Mn3ZnF8 (P2/m)

Mn3ZnF8 was derived from Co3ZnF8 (P2/m; itself made from CoF2 by substitution) by replacing Co by Mn.

We optimised the atoms and lattice with plane-wave PBE in GPAW, keeping the symmetry. We then ran the hybrid HSEsol (VASP) and PBE+U (VASP; U = 4 eV on Mn d, U = 4 eV on Co d, U = 7.5 eV on Zn d) on the result.

Computing times, on virtual CPUs of a shared server
Method | k-points | One run
PBE (GPAW) | 5×7×3 | 4 min on 8 CPUs
PBE+U (VASP) | 5×7×3 | not given
HSEsol (VASP) | 3×4×2 | not given
One run is the wall time to compute the 12-atom cell from scratch, at fixed geometry with those k-points, plus any analysis of its bands, orbitals and charges, which differs between methods.

The formation energy's elemental references include antiferromagnetic fcc Mn. The spins were started parallel, and another order may lie lower.

data_Mn3ZnF8
_symmetry_space_group_name_H-M 'P2/m'
_symmetry_Int_Tables_number 10
_cell_length_a 4.916
_cell_length_b 3.305
_cell_length_c 9.849
_cell_angle_alpha 90
_cell_angle_beta 90.25
_cell_angle_gamma 90
loop_
_atom_site_label
_atom_site_fract_x
_atom_site_fract_y
_atom_site_fract_z
F1 0.3045 0 0.0994
F2 0.8072 0.5 0.1562
F3 0.3102 0 0.5932
F4 0.2045 0.5 0.3543
Mn1 0.0018 0 0.2564
Mn2 0.5 0.5 0
Zn1 0.5 0.5 0.5

At 0 K, the machine-learned potential SevenNet-0 finds no imaginary vibration in a supercell of 48 atoms.

Band gap (eV): PBE gives 0.95, HSEsol gives 3.59, PBE+U gives 2.60
Formation energy (eV/atom): PBE gives −2.277
Spin moment per atom (μB): PBE gives 1.25, HSEsol gives 1.25, PBE+U gives 1.25
Volume per atom (Å³): PBE gives 13.33

In PBE the valence edge is mainly Mn d and F p; the conduction edge is mainly Mn s, Zn s and F s. In VASP, PBE gives a band gap of 1.12 eV. Local-orbital LDA+U in the program SIESTA disagrees on the volume per atom, giving 11.71 Å³. Local-orbital LDA in the program CP2K disagrees on the volume per atom, giving 12.08 Å³.